Relaxed structures: Ge4SSe2Te

Biaxial strain was applied to Ge4SSe2Te in the (001) plane. Positive strain is tensile. Indices refer to the conventional cell of the ordered crystal (Pm). The atoms and the rest of the lattice relaxed, so that the only stress is the imposed one.

Ge4SSe2Te (Pm), relaxed in rev-vdW-DF2 (VASP):
{"group": "Pm", "cell": {"a": 4.476, "b": 3.915, "c": 11.08, "beta": 90.44}, "sites": [["Ge", "1a", 0.6284, 0, 0.3859], ["Ge", "1a", 0.8656, 0, 0.8725], ["Ge", "1b", 0.0669, 0.5, 0.1281], ["Ge", "1b", 0.4015, 0.5, 0.6292], ["S", "1b", 0.5163, 0.5, 0.8432], ["Se", "1a", 0.0163, 0, 0.6464], ["Se", "1b", 0.0082, 0.5, 0.358], ["Te", "1a", 0.4967, 0, 0.1368]]}

Ge4SSe2Te (Pm), -1% biaxial strain in the (001) plane, relaxed in rev-vdW-DF2 (VASP):
{"group": "Pm", "cell": {"a": 4.431, "b": 3.875, "c": 11.134, "beta": 90.44}, "sites": [["Ge", "1a", 0.6272, 0, 0.3851], ["Ge", "1a", 0.8666, 0, 0.8723], ["Ge", "1b", 0.0653, 0.5, 0.1297], ["Ge", "1b", 0.403, 0.5, 0.6292], ["S", "1b", 0.5117, 0.5, 0.8429], ["Se", "1a", 0.0121, 0, 0.6463], ["Se", "1b", 0.0131, 0.5, 0.3588], ["Te", "1a", 0.501, 0, 0.1358]]}

Ge4SSe2Te (Pm), +1% biaxial strain in the (001) plane, relaxed in rev-vdW-DF2 (VASP):
{"group": "Pm", "cell": {"a": 4.521, "b": 3.954, "c": 11.034, "beta": 90.39}, "sites": [["Ge", "1a", 0.6301, 0, 0.3869], ["Ge", "1a", 0.8636, 0, 0.8722], ["Ge", "1b", 0.0696, 0.5, 0.1273], ["Ge", "1b", 0.3996, 0.5, 0.629], ["S", "1b", 0.5197, 0.5, 0.8431], ["Se", "1a", 0.0199, 0, 0.6462], ["Se", "1b", 0.0039, 0.5, 0.3577], ["Te", "1a", 0.4935, 0, 0.1376]]}

Ge4SSe2Te (Pm), +2% biaxial strain in the (001) plane, relaxed in rev-vdW-DF2 (VASP):
{"group": "Pm", "cell": {"a": 4.565, "b": 3.993, "c": 10.982, "beta": 90.43}, "sites": [["Ge", "1a", 0.6318, 0, 0.3876], ["Ge", "1a", 0.8624, 0, 0.8723], ["Ge", "1b", 0.0708, 0.5, 0.1263], ["Ge", "1b", 0.3982, 0.5, 0.6288], ["S", "1b", 0.5243, 0.5, 0.8429], ["Se", "1a", 0.0242, 0, 0.6464], ["Se", "1b", 0.9994, 0.5, 0.3574], ["Te", "1a", 0.489, 0, 0.1382]]}

Ge4SSe2Te (Pm), +2% biaxial strain in the (001) plane, other dimensions held, relaxed in rev-vdW-DF2 (VASP):
{"group": "Pm", "cell": {"a": 4.565, "b": 3.993, "c": 11.08, "beta": 90.44}, "sites": [["Ge", "1a", 0.6316, 0, 0.3854], ["Ge", "1a", 0.8624, 0, 0.8711], ["Ge", "1b", 0.0714, 0.5, 0.1282], ["Ge", "1b", 0.3975, 0.5, 0.6302], ["S", "1b", 0.5234, 0.5, 0.8426], ["Se", "1a", 0.0226, 0, 0.647], ["Se", "1b", 0.0005, 0.5, 0.3574], ["Te", "1a", 0.4906, 0, 0.1381]]}
